Relaxed structures: SrIrIn2

In SrIrIn2, one Sr atom in 8 was replaced by K or Ba. All runs used one cell of 32 atoms, in which the atoms and the lattice relaxed.

SrIrIn2 (Cmcm), relaxed in r2SCAN:
{"group": "Cmcm", "cell": {"a": 4.365, "b": 11.024, "c": 8.056}, "sites": [["In", "8f", 0, 0.3428, 0.0535], ["Ir", "4c", 0, 0.2182, 0.75], ["Sr", "4c", 0, 0.0601, 0.25]]}

SrIrIn2 (Cmcm), relaxed in PBEsol:
{"group": "Cmcm", "cell": {"a": 4.308, "b": 10.829, "c": 8.038}, "sites": [["In", "8f", 0, 0.3463, 0.5525], ["Ir", "4c", 0, 0.2183, 0.25], ["Sr", "4c", 0, 0.062, 0.75]]}

K substituting for Sr in SrIrIn2 (Cmcm), 1 in 8, relaxed in r2SCAN:
{"group": "Fmm2", "cell": {"a": 8.704, "b": 16.101, "c": 22.224}, "sites": [["In", "8c", 0, 0.097, 0.7046], ["In", "8c", 0, 0.0993, 0.2024], ["In", "8c", 0, 0.1517, 0.5463], ["In", "8c", 0, 0.1523, 0.0471], ["In", "16e", 0.2492, 0.0979, 0.9543], ["In", "16e", 0.2498, 0.1509, 0.7957], ["Ir", "4a", 0, 0, 0.4839], ["Ir", "4a", 0, 0, 0.9885], ["Ir", "8b", 0.25, 0.25, 0.0157], ["Ir", "8c", 0, 0.2494, 0.7654], ["Ir", "8d", 0.2455, 0, 0.2322], ["K", "4a", 0, 0, 0.8473], ["Sr", "4a", 0, 0, 0.3448], ["Sr", "8b", 0.25, 0.25, 0.1547], ["Sr", "8c", 0, 0.2499, 0.4041], ["Sr", "8d", 0.2497, 0, 0.5952]]}

K substituting for Sr in SrIrIn2 (Cmcm), 1 in 8, relaxed in PBEsol:
{"group": "Fmm2", "cell": {"a": 8.585, "b": 16.075, "c": 21.828}, "sites": [["In", "8c", 0, 0.0976, 0.7971], ["In", "8c", 0, 0.0997, 0.2994], ["In", "8c", 0, 0.1512, 0.952], ["In", "8c", 0, 0.1517, 0.4512], ["In", "16e", 0.2489, 0.0984, 0.5475], ["In", "16e", 0.2497, 0.1503, 0.7025], ["Ir", "4a", 0, 0, 0.0162], ["Ir", "4a", 0, 0, 0.5117], ["Ir", "8b", 0.25, 0.25, 0.4843], ["Ir", "8c", 0, 0.2495, 0.7346], ["Ir", "8d", 0.2456, 0, 0.2677], ["K", "4a", 0, 0, 0.6537], ["Sr", "4a", 0, 0, 0.1562], ["Sr", "8b", 0.25, 0.25, 0.3443], ["Sr", "8c", 0, 0.2496, 0.0948], ["Sr", "8d", 0.2494, 0, 0.9058]]}

Ba substituting for Sr in SrIrIn2 (Cmcm), 1 in 8, relaxed in r2SCAN:
{"group": "Fmm2", "cell": {"a": 8.753, "b": 16.146, "c": 22.163}, "sites": [["Ba", "4a", 0, 0, 0.9038], ["In", "8c", 0, 0.0979, 0.048], ["In", "8c", 0, 0.0989, 0.5465], ["In", "8c", 0, 0.1518, 0.2025], ["In", "8c", 0, 0.1524, 0.7037], ["In", "16e", 0.2476, 0.1526, 0.4553], ["In", "16e", 0.2477, 0.0988, 0.2943], ["Ir", "4a", 0, 0, 0.2652], ["Ir", "4a", 0, 0, 0.7647], ["Ir", "8b", 0.25, 0.25, 0.2336], ["Ir", "8c", 0, 0.2481, 0.9847], ["Ir", "8d", 0.2481, 0, 0.5171], ["Sr", "4a", 0, 0, 0.4046], ["Sr", "8b", 0.25, 0.25, 0.0956], ["Sr", "8c", 0, 0.2497, 0.3452], ["Sr", "8d", 0.2483, 0, 0.6548]]}

Ba substituting for Sr in SrIrIn2 (Cmcm), 1 in 8, relaxed in PBEsol:
{"group": "Fmm2", "cell": {"a": 8.638, "b": 16.109, "c": 21.736}, "sites": [["Ba", "4a", 0, 0, 0.6551], ["In", "8c", 0, 0.0984, 0.7996], ["In", "8c", 0, 0.0994, 0.2982], ["In", "8c", 0, 0.1513, 0.9509], ["In", "8c", 0, 0.1517, 0.4521], ["In", "16e", 0.2474, 0.1521, 0.2031], ["In", "16e", 0.2476, 0.0993, 0.0464], ["Ir", "4a", 0, 0, 0.0152], ["Ir", "4a", 0, 0, 0.5155], ["Ir", "8b", 0.25, 0.25, 0.4837], ["Ir", "8c", 0, 0.2481, 0.7346], ["Ir", "8d", 0.2484, 0, 0.2667], ["Sr", "4a", 0, 0, 0.1555], ["Sr", "8b", 0.25, 0.25, 0.3444], ["Sr", "8c", 0, 0.2499, 0.5941], ["Sr", "8d", 0.2483, 0, 0.4059]]}
